Relaxed structures: Ru2Pt5AgAl7

In Ru2Pt5AgAl7, one Al atom in 21 (site 4 of 7) was replaced by Si or Ge. All runs used one cell of 45 atoms, in which the atoms and the lattice relaxed.

Ru2Pt5AgAl7 (Cm), relaxed in r2SCAN:
{"group": "Cm", "cell": {"a": 6.935, "b": 4.016, "c": 18.739, "beta": 97.0}, "sites": [["Ag", "2a", 0.0539, 0.5, 0.6609], ["Al", "2a", 0.1483, 0.5, 0.9459], ["Al", "2a", 0.1503, 0, 0.4502], ["Al", "2a", 0.248, 0, 0.7448], ["Al", "2a", 0.2529, 0.5, 0.2574], ["Al", "2a", 0.3461, 0.5, 0.5398], ["Al", "2a", 0.4479, 0, 0.3447], ["Al", "2a", 0.4533, 0.5, 0.8587], ["Pt", "2a", 0.1024, 0.5, 0.807], ["Pt", "2a", 0.1947, 0, 0.5843], ["Pt", "2a", 0.2996, 0.5, 0.3992], ["Pt", "2a", 0.4036, 0, 0.2108], ["Pt", "2a", 0.4977, 0.5, 0.9928], ["Ru", "2a", 0.0436, 0, 0.1319], ["Ru", "2a", 0.3577, 0, 0.0716]]}

Ru2Pt5AgAl7 (Cm), relaxed in HSEsol:
{"group": "Cm", "cell": {"a": 6.925, "b": 3.95, "c": 18.643, "beta": 97.35}, "sites": [["Ag", "2a", 0.4476, 0, 0.3385], ["Al", "2a", 0.0459, 0, 0.1385], ["Al", "2a", 0.0529, 0.5, 0.6581], ["Al", "2a", 0.1522, 0, 0.4601], ["Al", "2a", 0.2497, 0.5, 0.2552], ["Al", "2a", 0.2515, 0, 0.7451], ["Al", "2a", 0.3474, 0, 0.0517], ["Al", "2a", 0.3522, 0.5, 0.5502], ["Pt", "2a", 0.0991, 0.5, 0.7918], ["Pt", "2a", 0.2017, 0, 0.6018], ["Pt", "2a", 0.3054, 0.5, 0.416], ["Pt", "2a", 0.3959, 0, 0.192], ["Pt", "2a", 0.4996, 0.5, 0.0045], ["Ru", "2a", 0.1432, 0.5, 0.93], ["Ru", "2a", 0.4557, 0.5, 0.8664]]}

Si substituting for Al (site 4 of 7) in Ru2Pt5AgAl7 (Cm), 1 in 21, relaxed in r2SCAN:
45
Lattice="-5.9431 -3.4313 0.0172 5.9641 -3.4675 -0.0086 1.9415 1.1209 18.9715" pbc="T T T"
Pt -1.991 -3.453 0.22
Pt 1.978 -3.465 0.212
Pt -0.017 -0.01 0.218
Al -0.007 -4.611 1.117
Al -2.002 -1.156 1.118
Al 1.967 -1.168 1.109
Al 1.984 -3.462 2.717
Al -1.985 -3.45 2.725
Al -0.011 -0.006 2.732
Pt -0.001 -4.597 3.716
Pt -2.006 -1.158 3.717
Pt 1.982 -1.17 3.708
Al 4.006 -2.351 4.88
Al -4.029 -2.326 4.896
Al -0.012 -2.254 4.889
Ag 0.006 -4.447 6.448
Ag -2.131 -1.23 6.45
Ag 2.116 -1.239 6.439
Pt -4.117 -2.377 7.938
Pt 4.098 -2.399 7.919
Pt -0.008 -2.15 7.928
Al -1.995 -3.455 8.659
Al 1.975 -3.467 8.65
Si -0.022 -0.013 8.9
Al -3.962 -2.288 10.406
Al -0.006 -2.322 10.398
Al 3.95 -2.312 10.389
Pt -1.991 -3.453 11.341
Pt 1.978 -3.465 11.332
Pt -0.018 -0.01 11.373
Al -0.006 -4.605 12.394
Al -2.006 -1.158 12.394
Al 1.972 -1.17 12.386
Al 1.984 -3.462 13.988
Al -1.985 -3.449 13.997
Al -0.01 -0.006 14.01
Pt -0.001 -4.6 14.895
Pt -2.002 -1.156 14.895
Pt 1.98 -1.168 14.886
Ru -3.997 -2.308 16.625
Ru -0.026 -2.318 16.612
Ru 3.943 -2.331 16.604
Ru -0.023 -4.621 17.477
Ru -2.018 -1.165 17.477
Ru 1.951 -1.178 17.469

Si substituting for Al (site 4 of 7) in Ru2Pt5AgAl7 (Cm), 1 in 21, relaxed in PBEsol:
45
Lattice="-5.9871 -3.4566 0.0032 5.9931 -3.4671 -0.0016 1.9882 1.1479 18.4688" pbc="T T T"
Pt -1.992 -3.46 0.108
Pt 2.001 -3.462 0.107
Pt 0.002 0.001 0.109
Al 0.004 -4.617 0.981
Al -1.996 -1.152 0.978
Al 1.996 -1.155 0.98
Al -1.99 -3.461 2.604
Al 2.001 -3.46 2.603
Al 0.001 0.001 2.609
Pt 0.006 -4.61 3.573
Pt -2.003 -1.156 3.571
Pt 2.004 -1.157 3.572
Al -4.046 -2.336 4.778
Al 4.045 -2.342 4.768
Al 0 -2.249 4.77
Ag 0.002 -4.449 6.277
Ag -2.141 -1.236 6.277
Ag 2.141 -1.24 6.276
Pt -4.145 -2.393 7.68
Pt 4.142 -2.4 7.678
Pt -0.001 -2.137 7.679
Al -1.999 -3.463 8.379
Al 1.994 -3.467 8.377
Si -0.005 -0.003 8.649
Al -3.985 -2.3 10.147
Al -0.002 -2.324 10.145
Al 3.979 -2.307 10.143
Pt -2 -3.464 11.06
Pt 1.994 -3.467 11.058
Pt -0.007 -0.004 11.113
Al -0.004 -4.613 12.11
Al -2.011 -1.161 12.111
Al 1.996 -1.164 12.108
Al -1.998 -3.463 13.723
Al 1.995 -3.466 13.722
Al -0.006 -0.003 13.75
Pt -0.003 -4.609 14.595
Pt -2.012 -1.162 14.596
Pt 2 -1.165 14.593
Ru -4.009 -2.314 16.014
Ru -0.006 -2.304 16.01
Ru 3.994 -2.32 16.008
Ru 0 -4.617 17.168
Ru -2.002 -1.156 17.168
Ru 1.995 -1.159 17.166

Si substituting for Al (site 4 of 7) in Ru2Pt5AgAl7 (Cm), 1 in 21, relaxed in HSE06 (doubtful: it relaxed to a cell whose proportions differ from the given one's by over 8%):
45
Lattice="-5.5424 -3.1999 0.2376 5.8896 -3.8013 -0.1188 1.2833 0.7409 19.203" pbc="T T T"
Pt 1.89 -3.642 0.16
Pt -0.39 -0.225 0.237
Pt -1.862 -3.543 0.279
Al 1.661 -1.3 1.029
Al 0.052 -4.913 1.148
Al -2.333 -1.347 1.254
Al 1.918 -3.472 2.654
Al -1.701 -3.605 2.773
Al -0.346 -0.2 2.763
Pt 1.785 -1.19 3.661
Pt 0.209 -4.861 3.779
Pt -2.369 -1.368 3.819
Al 3.732 -2.758 4.682
Al -0.175 -2.39 4.801
Al -4.158 -2.4 5.47
Ag 1.998 -1.588 6.42
Ag -0.029 -4.477 6.539
Ag -2.059 -1.189 6.576
Pt 3.869 -2.748 8.041
Pt -4.128 -2.383 8.147
Pt -0.098 -2.277 8.16
Al 1.765 -3.801 8.781
Al -2.062 -3.572 8.9
Si -0.298 -0.172 9.145
Al 3.755 -2.615 10.482
Al -0.04 -2.442 10.601
Al -3.812 -2.201 10.659
Pt 1.843 -3.74 11.55
Pt -0.211 -0.122 11.611
Pt -1.97 -3.535 11.669
Al 1.671 -1.442 12.652
Al -0.066 -4.833 12.771
Al -2.148 -1.24 12.761
Al 1.958 -3.662 14.25
Al -0.141 -0.081 14.287
Al -1.845 -3.475 14.369
Pt 1.768 -1.374 15.135
Pt 0.041 -4.783 15.254
Pt -2.081 -1.201 15.265
Ru 3.427 -2.814 16.791
Ru -0.376 -2.627 16.91
Ru -4.166 -2.405 17.102
Ru 1.459 -1.546 17.697
Ru -0.262 -4.964 17.816
Ru -2.315 -1.337 17.86

Ge substituting for Al (site 4 of 7) in Ru2Pt5AgAl7 (Cm), 1 in 21, relaxed in r2SCAN:
45
Lattice="-6.0061 -3.4676 0.001 6.0038 -3.4637 -0.0005 1.9997 1.1546 18.6953" pbc="T T T"
Pt -0.002 -0.001 0.149
Pt -2.003 -3.466 0.151
Pt 2 -3.465 0.151
Al -0.001 -4.622 1.027
Al -2.003 -1.157 1.027
Al 2.001 -1.154 1.026
Al -2.001 -3.468 2.65
Al 2 -3.462 2.649
Al -0.003 -0.001 2.645
Pt 0.001 -4.624 3.617
Pt -2.002 -1.156 3.618
Pt 2 -1.151 3.617
Al -4.026 -2.325 4.787
Al 0 -2.285 4.777
Al 4.025 -2.321 4.776
Ag -0.005 -4.53 6.336
Ag -2.08 -1.201 6.337
Ag 2.078 -1.203 6.335
Pt -4.056 -2.342 7.782
Pt -0.001 -2.252 7.784
Pt 4.053 -2.339 7.784
Al -2.004 -3.466 8.557
Al 2 -3.466 8.556
Ge 0 0 8.697
Al -3.993 -2.305 10.282
Al -0.003 -2.329 10.281
Al 3.985 -2.302 10.281
Pt -2.005 -3.467 11.204
Pt 1.999 -3.467 11.204
Pt -0.003 -0.002 11.261
Al -0.003 -4.615 12.244
Al -2.01 -1.16 12.245
Al 2.006 -1.159 12.243
Al -2.004 -3.467 13.858
Al 1.999 -3.466 13.857
Al -0.001 -0.001 13.873
Pt -0.003 -4.614 14.733
Pt -2.008 -1.159 14.734
Pt 2.006 -1.159 14.733
Ru -4.011 -2.316 16.259
Ru -0.001 -2.303 16.26
Ru 4.009 -2.313 16.259
Ru -0.003 -4.619 17.323
Ru -2.009 -1.16 17.323
Ru 2.002 -1.157 17.323

Ge substituting for Al (site 4 of 7) in Ru2Pt5AgAl7 (Cm), 1 in 21, relaxed in PBEsol:
45
Lattice="-6.0093 -3.4695 0.001 6.0142 -3.4779 -0.0005 2.0008 1.1552 18.4174" pbc="T T T"
Pt -1.997 -3.47 0.101
Pt 2.011 -3.472 0.1
Pt 0.005 0.003 0.098
Al 0.006 -4.631 0.96
Al -2.001 -1.155 0.958
Al 2.007 -1.158 0.96
Al -1.997 -3.471 2.595
Al 2.01 -3.471 2.594
Al 0.003 0.002 2.589
Pt 0.006 -4.633 3.549
Pt -2 -1.155 3.548
Pt 2.005 -1.156 3.548
Al -4.032 -2.328 4.743
Al 0.001 -2.287 4.738
Al 4.035 -2.334 4.738
Ag 0.004 -4.537 6.246
Ag -2.084 -1.203 6.247
Ag 2.087 -1.206 6.246
Pt 4.068 -2.354 7.639
Pt -4.068 -2.349 7.64
Pt 0 -2.247 7.639
Al -2.005 -3.474 8.395
Al 2.003 -3.477 8.394
Ge -0.004 -0.002 8.551
Al -3.995 -2.306 10.134
Al 0 -2.333 10.134
Al 3.993 -2.311 10.133
Pt -2.005 -3.474 11.048
Pt 2.003 -3.478 11.048
Pt -0.004 -0.002 11.11
Al -0.002 -4.626 12.084
Al -2.016 -1.164 12.086
Al 2.007 -1.167 12.084
Al -2.005 -3.473 13.708
Al 2.004 -3.478 13.708
Al -0.003 -0.002 13.726
Pt -0.003 -4.627 14.565
Pt -2.014 -1.163 14.567
Pt 2.006 -1.167 14.565
Ru -4.017 -2.319 15.951
Ru -0.003 -2.313 15.952
Ru 4.009 -2.324 15.952
Ru 0.006 -4.629 17.137
Ru -2.003 -1.156 17.138
Ru 2.008 -1.158 17.136

Ge substituting for Al (site 4 of 7) in Ru2Pt5AgAl7 (Cm), 1 in 21, relaxed in HSEsol:
45
Lattice="-5.9744 -3.4493 -0.0061 5.9619 -3.4276 0.003 2.0056 1.158 18.4864" pbc="T T T"
Pt -1.99 -3.438 0.077
Pt 1.99 -3.432 0.08
Pt 0.004 0.002 0.08
Al 0.001 -4.581 0.954
Al -1.984 -1.146 0.956
Al 1.995 -1.137 0.957
Al -1.99 -3.442 2.558
Al 1.986 -3.43 2.561
Al 0.002 0.001 2.561
Pt 0 -4.582 3.549
Pt -1.988 -1.148 3.549
Pt 1.994 -1.137 3.552
Al -4.007 -2.313 4.729
Al 0.005 -2.252 4.721
Al 4.014 -2.298 4.724
Ag -0.009 -4.474 6.256
Ag -2.077 -1.199 6.256
Ag 2.082 -1.198 6.259
Pt -4.043 -2.334 7.687
Pt 4.048 -2.321 7.699
Pt 0.002 -2.211 7.696
Al -1.988 -3.436 8.442
Al 1.992 -3.431 8.445
Ge 0.011 0.006 8.625
Al -3.964 -2.289 10.173
Al 0.001 -2.31 10.179
Al 3.962 -2.272 10.182
Pt -1.991 -3.437 11.095
Pt 1.99 -3.433 11.098
Pt 0.005 0.003 11.16
Al -0.002 -4.572 12.158
Al -1.991 -1.15 12.16
Al 2.002 -1.143 12.161
Al -1.993 -3.44 13.757
Al 1.986 -3.434 13.76
Al 0.003 0.001 13.773
Pt -0.003 -4.576 14.63
Pt -1.99 -1.149 14.632
Pt 1.997 -1.142 14.633
Ru -3.977 -2.296 16.008
Ru 0.007 -2.282 16.012
Ru 3.989 -2.281 16.015
Ru 0.006 -4.573 17.188
Ru -1.981 -1.144 17.189
Ru 2.005 -1.136 17.191

Ge substituting for Al (site 4 of 7) in Ru2Pt5AgAl7 (Cm), 1 in 21, relaxed in HSE06:
45
Lattice="-6.0019 -3.4652 -0.0016 5.9929 -3.4496 0.0008 2.0045 1.1573 18.6876" pbc="T T T"
Pt -2.003 -3.46 0.093
Pt 1.995 -3.454 0.094
Pt -0.001 -0.001 0.094
Al -0.002 -4.61 0.973
Al -2 -1.154 0.972
Al 2 -1.146 0.974
Al -2 -3.463 2.583
Al 1.994 -3.45 2.584
Al -0.003 -0.002 2.584
Pt 0 -4.611 3.584
Pt -2.003 -1.156 3.583
Pt 2 -1.144 3.585
Al 0.001 -2.272 4.736
Al 4.026 -2.312 4.737
Al -4.025 -2.324 4.755
Ag -0.013 -4.507 6.321
Ag -2.083 -1.202 6.321
Ag 2.083 -1.208 6.322
Pt -4.057 -2.342 7.801
Pt 4.054 -2.332 7.813
Pt -0.001 -2.238 7.812
Al -2.002 -3.457 8.564
Al 1.998 -3.455 8.565
Ge 0.006 0.003 8.724
Al -3.986 -2.301 10.299
Al -0.003 -2.326 10.304
Al 3.977 -2.289 10.305
Pt -2.004 -3.458 11.227
Pt 1.996 -3.456 11.227
Pt 0.001 0.001 11.282
Al -0.004 -4.6 12.292
Al -2.003 -1.157 12.294
Al 2.007 -1.153 12.293
Al -2.003 -3.459 13.901
Al 1.996 -3.455 13.902
Al 0.001 0 13.909
Pt -0.003 -4.605 14.774
Pt -1.999 -1.154 14.776
Pt 2.004 -1.15 14.775
Ru -3.997 -2.308 16.206
Ru 0.002 -2.301 16.207
Ru 4.001 -2.297 16.208
Ru -0.004 -4.608 17.353
Ru -2 -1.154 17.355
Ru 2 -1.149 17.354
